Relaxed structures: Ga8Te4SeS3

One point defect at a time was put into Ga8Te4SeS3: Ga vacancy (site 7 of 8); Ga interstitial; H interstitial. The perfect cell has 32 atoms. Its lattice was held, and the atoms relaxed.

A neutral Ga vacancy (site 7 of 8) in Ga8Te4SeS3 (Pm), 32-atom cell, relaxed in r2SCAN+D3(BJ):
31
Lattice="-6.6481 3.864 0.0324 6.6481 3.864 -0.0324 0.0823 3.864 -16.5099" pbc="T T T"
Te -1.868 9.66 -14.858
Te -1.879 5.796 -14.834
S 1.438 7.727 -14.471
S -5.21 7.729 -14.439
Ga -0.692 3.862 -13.504
Ga -4.171 5.796 -13.482
Ga 2.488 5.796 -13.528
Ga -0.692 7.73 -13.504
Ga -0.782 3.863 -11.068
Ga 2.578 5.796 -11.088
Ga -0.782 7.729 -11.068
Ga -4.077 5.796 -11.044
S -1.88 5.796 -10.154
S 4.771 5.796 -10.177
Se 1.472 3.869 -9.95
Se 1.472 7.723 -9.95
Te -1.048 3.865 -6.773
Te -1.048 7.727 -6.773
S -4.521 5.796 -6.45
Ga -2.371 5.796 -5.568
S 2.577 5.796 -5.517
Ga 1.139 3.811 -5.381
Ga 1.139 7.781 -5.381
Ga 3.494 5.796 -3.371
Ga -2.695 5.796 -3.168
Ga 0.729 3.715 -2.999
Ga 0.729 7.878 -2.999
Te 4.97 4.033 -2.057
Te -1.678 3.695 -2.025
Te 1.555 5.796 -1.573
Te 1.909 1.932 -1.477

A neutral Ga vacancy (site 7 of 8) in Ga8Te4SeS3 (Pm), 32-atom cell, relaxed in rVV10:
31
Lattice="-6.7963 3.953 0.0374 6.7963 3.953 -0.0374 0.0969 3.953 -16.4457" pbc="T T T"
Te -1.895 9.882 -14.862
Te -1.906 5.929 -14.83
S 1.485 7.905 -14.46
S -5.311 7.907 -14.423
Ga -0.691 3.951 -13.484
Ga 2.561 5.929 -13.497
Ga -0.691 7.908 -13.484
Ga -4.248 5.929 -13.443
Ga -0.785 3.951 -10.997
Ga -4.153 5.929 -10.952
Ga 2.649 5.929 -11.003
Ga -0.785 7.908 -10.997
S -1.908 5.929 -10.064
S 4.891 5.929 -10.091
Se 1.52 3.959 -9.836
Se 1.52 7.9 -9.836
Te -1.096 3.925 -6.805
Te -1.096 7.934 -6.805
S -4.636 5.929 -6.476
Ga -2.432 5.929 -5.603
S 2.638 5.929 -5.555
Ga 1.151 3.908 -5.395
Ga 1.151 7.951 -5.395
Ga 3.585 5.929 -3.357
Ga -2.74 5.929 -3.15
Ga 0.75 3.811 -2.957
Ga 0.75 8.048 -2.957
Te -1.716 3.785 -1.974
Te 5.081 4.121 -2.012
Te 1.601 5.929 -1.503
Te 1.957 1.976 -1.425

A neutral Ga interstitial in Ga8Te4SeS3 (Pm), 32-atom cell, relaxed in r2SCAN+D3(BJ):
33
Lattice="-6.6481 3.864 0.0324 6.6481 3.864 -0.0324 0.0823 3.864 -16.5099" pbc="T T T"
Ga 0.222 5.796 -16.235
Te -2.245 9.66 -14.721
Te -2.32 5.796 -14.643
S 1.063 7.698 -14.343
S -5.585 7.758 -14.311
Ga 2.14 5.796 -13.365
Ga -1.079 3.85 -13.341
Ga -1.079 7.742 -13.341
Ga 2.013 9.66 -13.334
Ga -1.148 3.86 -10.908
Ga -4.439 5.796 -10.87
Ga 2.228 5.796 -10.933
Ga -1.148 7.732 -10.908
S -2.232 5.796 -10.002
S 4.412 5.796 -10.026
Se 1.116 3.88 -9.808
Se 1.116 7.712 -9.808
Te -1.174 3.84 -6.828
Te -1.174 7.753 -6.828
S -4.5 5.796 -6.457
S 2.17 5.796 -6.503
Ga -2.352 5.796 -5.574
Ga 1.148 3.878 -5.535
Ga 4.282 5.796 -5.501
Ga 1.148 7.714 -5.535
Ga -2.167 5.796 -3.171
Ga 1.127 3.89 -3.101
Ga 4.354 5.796 -3.075
Ga 1.127 7.702 -3.101
Te 2.277 1.932 -1.785
Te 5.535 3.858 -1.772
Te -1.113 3.871 -1.739
Te 2.171 5.796 -1.643

A neutral Ga interstitial in Ga8Te4SeS3 (Pm), 32-atom cell, relaxed in rVV10:
33
Lattice="-6.7963 3.953 0.0374 6.7963 3.953 -0.0374 0.0969 3.953 -16.4457" pbc="T T T"
Ga 0.26 5.929 -16.173
Te -2.278 9.882 -14.724
Te -2.382 5.929 -14.62
S -5.699 7.933 -14.26
S 1.097 7.879 -14.297
Ga -1.103 3.938 -13.304
Ga 2.221 5.929 -13.305
Ga -1.103 7.921 -13.304
Ga 2.069 9.882 -13.275
Ga -1.155 3.948 -10.824
Ga -4.524 5.929 -10.756
Ga 2.302 5.929 -10.826
Ga -1.155 7.911 -10.824
S -2.269 5.929 -9.906
S 4.532 5.929 -9.927
Se 1.161 3.97 -9.687
Se 1.161 7.889 -9.687
Te -1.208 3.914 -6.869
Te -1.208 7.945 -6.869
S 2.216 5.929 -6.56
S -4.613 5.929 -6.5
Ga 1.171 3.975 -5.561
Ga -2.416 5.929 -5.639
Ga 1.171 7.884 -5.561
Ga 4.358 5.929 -5.514
Ga -2.206 5.929 -3.194
Ga 1.164 3.985 -3.078
Ga 1.164 7.874 -3.078
Ga 4.433 5.929 -3.043
Te 2.354 1.976 -1.763
Te 5.654 3.933 -1.753
Te -1.142 3.973 -1.716
Te 2.212 5.929 -1.567

A neutral H interstitial in Ga8Te4SeS3 (Pm), 32-atom cell, relaxed in r2SCAN+D3(BJ):
33
Lattice="-6.6481 3.864 0.0324 6.6481 3.864 -0.0324 0.0823 3.864 -16.5099" pbc="T T T"
Te -2.007 5.796 -14.916
Te -2.094 9.66 -14.858
S 1.195 7.653 -14.571
S -5.453 7.803 -14.539
Ga 2.215 9.66 -14.008
Ga -0.907 3.856 -13.509
Ga 2.268 5.796 -13.546
Ga -0.907 7.736 -13.509
H -4.386 5.796 -12.281
Ga -0.973 3.85 -11.068
Ga 2.412 5.796 -11.104
Ga -0.973 7.742 -11.068
Ga -4.253 5.796 -10.59
S 4.586 5.796 -10.167
S -2.001 5.796 -10.097
Se 1.248 3.951 -9.881
Se 1.248 7.641 -9.881
Te -1.194 3.859 -6.814
Te -1.194 7.733 -6.814
S -4.502 5.796 -6.49
S 2.149 5.796 -6.51
Ga 1.136 3.865 -5.531
Ga -2.384 5.796 -5.496
Ga 4.264 5.796 -5.515
Ga 1.136 7.727 -5.531
Ga 1.109 3.858 -3.1
Ga -2.303 5.796 -3.081
Ga 4.355 5.796 -3.102
Ga 1.109 7.734 -3.1
Te -1.134 3.87 -1.782
Te 5.514 3.858 -1.814
Te 2.162 1.932 -1.691
Te 2.16 5.796 -1.699

A neutral H interstitial in Ga8Te4SeS3 (Pm), 32-atom cell, relaxed in rVV10:
33
Lattice="-6.7963 3.953 0.0374 6.7963 3.953 -0.0374 0.0969 3.953 -16.4457" pbc="T T T"
Te -2.042 5.929 -14.912
Te -2.132 9.882 -14.869
S 1.227 7.84 -14.566
S -5.57 7.972 -14.529
Ga 2.278 9.882 -13.977
Ga -0.921 3.936 -13.488
Ga 2.33 5.929 -13.526
Ga -0.921 7.923 -13.488
H -4.479 5.929 -12.222
Ga -0.979 3.931 -10.997
Ga 2.477 5.929 -11.029
Ga -0.979 7.928 -10.997
Ga -4.341 5.929 -10.496
S 4.699 5.929 -10.08
S -2.039 5.929 -10.016
Se 1.288 4.042 -9.769
Se 1.288 7.816 -9.769
Te -1.223 3.948 -6.845
Te -1.223 7.911 -6.845
S -4.597 5.929 -6.518
S 2.203 5.929 -6.541
Ga 1.162 3.954 -5.547
Ga -2.437 5.929 -5.504
Ga 4.359 5.929 -5.529
Ga 1.162 7.905 -5.547
Ga 1.144 3.946 -3.065
Ga 4.456 5.929 -3.067
Ga 1.144 7.913 -3.065
Ga -2.354 5.929 -3.04
Te 5.646 3.947 -1.761
Te -1.15 3.959 -1.724
Te 2.211 1.976 -1.623
Te 2.21 5.929 -1.636
